Relaxed structures: Sc4ZrRu5

Films of Sc4ZrRu5 were cut with (110) or (101) faces. Each has the bulk's composition, and bare surfaces. Indices refer to the conventional cell of the ordered crystal (P4/mmm). On the cubic axes of the simpler crystal in which Sc and Zr aren't told apart, (110) is of the type {110} and (101) is of the type {510}. The in-plane lattice was held at the bulk's, and all atoms relaxed.

Sc4ZrRu5 (P4/mmm), relaxed in PBEsol:
{"group": "P4/mmm", "cell": {"a": 3.184, "c": 15.872}, "sites": [["Ru", "1d", 0.5, 0.5, 0.5], ["Ru", "2h", 0.5, 0.5, 0.0993], ["Ru", "2h", 0.5, 0.5, 0.3007], ["Sc", "2g", 0, 0, 0.2033], ["Sc", "2g", 0, 0, 0.4007], ["Zr", "1a", 0, 0, 0]]}

Sc4ZrRu5 (P4/mmm), relaxed in r2SCAN+rVV10:
{"group": "P4/mmm", "cell": {"a": 3.201, "c": 15.953}, "sites": [["Ru", "1d", 0.5, 0.5, 0.5], ["Ru", "2h", 0.5, 0.5, 0.0992], ["Ru", "2h", 0.5, 0.5, 0.3006], ["Sc", "2g", 0, 0, 0.2032], ["Sc", "2g", 0, 0, 0.4007], ["Zr", "1a", 0, 0, 0]]}

The (110) surface of Sc4ZrRu5 (P4/mmm), 9.0 Å film, relaxed in r2SCAN:
40
Lattice="16.0031 0 0 0 4.5414 0 0 0 19.7542" pbc="T T F"
Zr 0 2.271 6.474
Sc 3.232 2.271 6.518
Sc 12.771 2.271 6.518
Ru 1.577 0 6.568
Ru 4.823 0 6.558
Ru 8.002 0 6.558
Ru 11.18 0 6.558
Ru 14.426 0 6.568
Sc 6.411 2.271 6.566
Sc 9.592 2.271 6.566
Zr 0 0 8.725
Sc 3.246 0 8.745
Sc 12.758 0 8.745
Ru 1.584 2.271 8.713
Ru 4.798 2.271 8.733
Ru 8.002 2.271 8.738
Ru 11.206 2.271 8.733
Ru 14.419 2.271 8.713
Sc 6.407 0 8.758
Sc 9.596 0 8.758
Ru 1.584 0 11.041
Ru 4.798 0 11.021
Ru 8.002 0 11.016
Ru 11.206 0 11.021
Ru 14.419 0 11.041
Zr 0 2.271 11.029
Sc 3.246 2.271 11.009
Sc 6.407 2.271 10.996
Sc 9.596 2.271 10.996
Sc 12.758 2.271 11.009
Sc 3.232 0 13.236
Sc 6.411 0 13.188
Sc 9.592 0 13.188
Sc 12.771 0 13.236
Ru 1.577 2.271 13.187
Ru 4.823 2.271 13.196
Ru 8.002 2.271 13.197
Ru 11.18 2.271 13.196
Ru 14.426 2.271 13.187
Zr 0 0 13.28

The (110) surface of Sc4ZrRu5 (P4/mmm), 9.0 Å film, relaxed in PBEsol:
40
Lattice="15.8717 0 0 0 4.5027 0 0 0 19.7542" pbc="T T F"
Zr 0 2.251 6.494
Sc 3.211 2.251 6.527
Sc 12.661 2.251 6.527
Ru 1.565 0 6.603
Ru 4.79 0 6.606
Ru 7.936 0 6.608
Ru 11.082 0 6.606
Ru 14.306 0 6.603
Sc 6.36 2.251 6.573
Sc 9.512 2.251 6.573
Zr 0 0 8.737
Ru 1.575 2.251 8.717
Ru 4.759 2.251 8.734
Ru 7.936 2.251 8.739
Ru 11.113 2.251 8.734
Ru 14.297 2.251 8.717
Sc 3.219 0 8.755
Sc 6.355 0 8.772
Sc 9.517 0 8.772
Sc 12.653 0 8.755
Ru 1.575 0 11.037
Ru 4.759 0 11.02
Ru 7.936 0 11.016
Ru 11.113 0 11.02
Ru 14.297 0 11.037
Zr 0 2.251 11.018
Sc 3.219 2.251 11
Sc 6.355 2.251 10.982
Sc 9.517 2.251 10.982
Sc 12.653 2.251 11
Ru 4.79 2.251 13.149
Ru 7.936 2.251 13.146
Ru 11.082 2.251 13.149
Sc 3.211 0 13.227
Sc 6.36 0 13.181
Sc 9.512 0 13.181
Sc 12.661 0 13.227
Ru 1.565 2.251 13.151
Ru 14.306 2.251 13.151
Zr 0 0 13.26

The (101) surface of Sc4ZrRu5 (P4/mmm), 12.5 Å film, relaxed in r2SCAN:
40
Lattice="16.3221 0 0 0 3.2112 0 0 0 24.8675" pbc="T T F"
Sc 9.082 0 6.631
Ru 1.196 1.606 6.67
Sc 12.385 0 7.182
Ru 4.799 1.606 7.252
Zr 15.749 0 7.608
Ru 7.339 1.606 7.777
Ru 10.558 1.606 8.236
Sc 2.595 0 8.287
Ru 13.772 1.606 8.854
Sc 5.62 0 9.118
Ru 0.575 1.606 9.554
Sc 8.778 0 9.665
Sc 11.867 0 10.234
Ru 3.743 1.606 10.231
Zr 15.044 0 10.817
Ru 6.936 1.606 10.917
Sc 1.887 0 11.458
Ru 10.06 1.606 11.509
Sc 4.989 0 12.127
Ru 13.205 1.606 12.129
Sc 8.176 0 12.74
Ru 16.283 1.606 12.738
Sc 11.278 0 13.409
Ru 3.105 1.606 13.358
Ru 6.229 1.606 13.951
Zr 14.444 0 14.05
Sc 1.298 0 14.633
Ru 9.422 1.606 14.637
Sc 4.387 0 15.203
Ru 12.59 1.606 15.314
Sc 7.545 0 15.75
Ru 15.716 1.606 16.013
Sc 10.57 0 16.581
Ru 2.607 1.606 16.632
Ru 5.826 1.606 17.091
Zr 13.738 0 17.259
Ru 8.366 1.606 17.615
Sc 0.781 0 17.685
Sc 4.083 0 18.236
Ru 11.969 1.606 18.197

The (101) surface of Sc4ZrRu5 (P4/mmm), 12.5 Å film, relaxed in PBEsol:
40
Lattice="16.1879 0 0 0 3.1839 0 0 0 24.8675" pbc="T T F"
Sc 8.988 0 6.67
Ru 1.179 1.592 6.725
Sc 12.266 0 7.221
Ru 4.707 1.592 7.323
Zr 15.6 0 7.643
Ru 7.294 1.592 7.825
Sc 2.573 0 8.32
Ru 10.466 1.592 8.281
Ru 13.647 1.592 8.889
Sc 5.584 0 9.145
Ru 0.565 1.592 9.573
Sc 8.708 0 9.691
Ru 3.711 1.592 10.245
Sc 11.767 0 10.261
Zr 14.917 0 10.83
Ru 6.881 1.592 10.932
Sc 1.869 0 11.459
Ru 9.978 1.592 11.525
Sc 4.947 0 12.124
Ru 13.093 1.592 12.138
Sc 8.11 0 12.743
Ru 16.152 1.592 12.73
Ru 3.079 1.592 13.343
Sc 11.188 0 13.408
Ru 6.176 1.592 13.935
Zr 14.328 0 14.037
Sc 1.29 0 14.606
Ru 9.346 1.592 14.622
Sc 4.349 0 15.176
Ru 12.492 1.592 15.294
Sc 7.473 0 15.723
Ru 15.598 1.592 15.979
Sc 10.484 0 16.547
Ru 2.591 1.592 16.587
Ru 5.763 1.592 17.042
Zr 13.645 0 17.224
Ru 8.35 1.592 17.545
Sc 0.791 0 17.647
Ru 11.878 1.592 18.142
Sc 4.069 0 18.198

The (101) surface of Sc4ZrRu5 (P4/mmm), 12.5 Å film, relaxed in r2SCAN+rVV10:
40
Lattice="16.2707 0 0 0 3.2009 0 0 0 24.8675" pbc="T T F"
Sc 9.052 0 6.634
Ru 1.205 1.6 6.686
Sc 12.347 0 7.185
Ru 4.792 1.6 7.258
Zr 15.7 0 7.619
Ru 7.307 1.6 7.789
Ru 10.524 1.6 8.245
Sc 2.589 0 8.303
Ru 13.729 1.6 8.864
Sc 5.602 0 9.137
Ru 0.578 1.6 9.563
Sc 8.751 0 9.669
Sc 11.831 0 10.235
Ru 3.731 1.6 10.243
Zr 14.997 0 10.821
Ru 6.913 1.6 10.921
Sc 1.88 0 11.465
Ru 10.029 1.6 11.508
Sc 4.974 0 12.132
Ru 13.161 1.6 12.128
Sc 8.15 0 12.735
Ru 16.233 1.6 12.739
Sc 11.243 0 13.403
Ru 3.095 1.6 13.36
Ru 6.21 1.6 13.947
Zr 14.397 0 14.046
Sc 1.293 0 14.632
Ru 9.392 1.6 14.625
Sc 4.372 0 15.198
Ru 12.546 1.6 15.304
Sc 7.522 0 15.73
Ru 15.665 1.6 16.003
Sc 10.534 0 16.565
Ru 2.6 1.6 16.622
Ru 5.817 1.6 17.079
Zr 13.694 0 17.249
Ru 8.332 1.6 17.61
Sc 0.777 0 17.682
Sc 4.072 0 18.234
Ru 11.919 1.6 18.182
